Relaxed structures: Cu4O3

A uniaxial stress strained Cu4O3 along [100]. Positive strain is tensile. The atoms and the rest of the lattice relaxed, so that the only stress is the imposed one.

Cu4O3 (I41/amd), -1.5% uniaxial strain along [100], spin-polarized, relaxed in r2SCAN:
{"group": "Imma", "cell": {"a": 5.716, "b": 5.807, "c": 9.914}, "sites": [["Cu", "4a", 0, 0, 0], ["Cu", "4b", 0, 0, 0.5], ["Cu", "4c", 0.25, 0.25, 0.25], ["Cu", "4d", 0.25, 0.25, 0.75], ["O", "4e", 0, 0.25, 0.1124], ["O", "4e", 0, 0.25, 0.3755], ["O", "4e", 0, 0.25, 0.6355]]}

Cu4O3 (I41/amd), -1.5% uniaxial strain along [100], spin-polarized, relaxed in PBEsol (doubtful):
{"group": "Imma", "cell": {"a": 5.727, "b": 5.83, "c": 9.786}, "sites": [["Cu", "4a", 0, 0, 0], ["Cu", "4b", 0, 0, 0.5], ["Cu", "4c", 0.25, 0.25, 0.25], ["Cu", "4d", 0.25, 0.25, 0.75], ["O", "4e", 0, 0.25, 0.1118], ["O", "4e", 0, 0.25, 0.3757], ["O", "4e", 0, 0.25, 0.6358]]}

Cu4O3 (I41/amd), -0.75% uniaxial strain along [100], spin-polarized, relaxed in r2SCAN:
{"group": "Imma", "cell": {"a": 5.76, "b": 5.805, "c": 9.88}, "sites": [["Cu", "4a", 0, 0, 0], ["Cu", "4b", 0, 0, 0.5], ["Cu", "4c", 0.25, 0.25, 0.25], ["Cu", "4d", 0.25, 0.25, 0.75], ["O", "4e", 0, 0.25, 0.1126], ["O", "4e", 0, 0.25, 0.3752], ["O", "4e", 0, 0.25, 0.6363]]}

Cu4O3 (I41/amd), -0.75% uniaxial strain along [100], spin-polarized, relaxed in PBEsol (doubtful):
{"group": "Imma", "cell": {"a": 5.77, "b": 5.822, "c": 9.754}, "sites": [["Cu", "4a", 0, 0, 0], ["Cu", "4b", 0, 0, 0.5], ["Cu", "4c", 0.25, 0.25, 0.25], ["Cu", "4d", 0.25, 0.25, 0.75], ["O", "4e", 0, 0.25, 0.1121], ["O", "4e", 0, 0.25, 0.3754], ["O", "4e", 0, 0.25, 0.6366]]}

Cu4O3 (I41/amd), +0.75% uniaxial strain along [100], spin-polarized, relaxed in r2SCAN:
{"group": "Imma", "cell": {"a": 5.801, "b": 5.847, "c": 9.812}, "sites": [["Cu", "4a", 0, 0, 0], ["Cu", "4b", 0, 0, 0.5], ["Cu", "4c", 0.25, 0.25, 0.25], ["Cu", "4d", 0.25, 0.25, 0.75], ["O", "4e", 0, 0.25, 0.112], ["O", "4e", 0, 0.25, 0.3752], ["O", "4e", 0, 0.25, 0.6369]]}

Cu4O3 (I41/amd), +0.75% uniaxial strain along [100], spin-polarized, relaxed in PBEsol (doubtful):
{"group": "Imma", "cell": {"a": 5.806, "b": 5.858, "c": 9.69}, "sites": [["Cu", "4a", 0, 0, 0], ["Cu", "4b", 0, 0, 0.5], ["Cu", "4c", 0.25, 0.25, 0.25], ["Cu", "4d", 0.25, 0.25, 0.75], ["O", "4e", 0, 0.25, 0.1116], ["O", "4e", 0, 0.25, 0.3753], ["O", "4e", 0, 0.25, 0.6372]]}

Cu4O3 (I41/amd), +1.5% uniaxial strain along [100], spin-polarized, relaxed in r2SCAN:
{"group": "Imma", "cell": {"a": 5.8, "b": 5.89, "c": 9.779}, "sites": [["Cu", "4a", 0, 0, 0], ["Cu", "4b", 0, 0, 0.5], ["Cu", "4c", 0.25, 0.25, 0.25], ["Cu", "4d", 0.25, 0.25, 0.75], ["O", "4e", 0, 0.25, 0.1111], ["O", "4e", 0, 0.25, 0.3754], ["O", "4e", 0, 0.25, 0.6368]]}

Cu4O3 (I41/amd), +1.5% uniaxial strain along [100], spin-polarized, relaxed in PBEsol (doubtful):
{"group": "Imma", "cell": {"a": 5.798, "b": 5.901, "c": 9.659}, "sites": [["Cu", "4a", 0, 0, 0], ["Cu", "4b", 0, 0, 0.5], ["Cu", "4c", 0.25, 0.25, 0.25], ["Cu", "4d", 0.25, 0.25, 0.75], ["O", "4e", 0, 0.25, 0.1107], ["O", "4e", 0, 0.25, 0.3757], ["O", "4e", 0, 0.25, 0.6368]]}

Cu4O3 (I41/amd), +1.5% uniaxial strain along [100], other dimensions held, spin-polarized, relaxed in r2SCAN:
{"group": "Imma", "cell": {"a": 5.803, "b": 5.89, "c": 9.845}, "sites": [["Cu", "4a", 0, 0, 0], ["Cu", "4b", 0, 0, 0.5], ["Cu", "4c", 0.25, 0.25, 0.25], ["Cu", "4d", 0.25, 0.25, 0.75], ["O", "4e", 0, 0.25, 0.1113], ["O", "4e", 0, 0.25, 0.3754], ["O", "4e", 0, 0.25, 0.6367]]}

Cu4O3 (I41/amd), +1.5% uniaxial strain along [100], other dimensions held, spin-polarized, relaxed in PBEsol (doubtful):
{"group": "Imma", "cell": {"a": 5.814, "b": 5.901, "c": 9.722}, "sites": [["Cu", "4a", 0, 0, 0], ["Cu", "4b", 0, 0, 0.5], ["Cu", "4c", 0.25, 0.25, 0.25], ["Cu", "4d", 0.25, 0.25, 0.75], ["O", "4e", 0, 0.25, 0.1109], ["O", "4e", 0, 0.25, 0.3756], ["O", "4e", 0, 0.25, 0.6371]]}
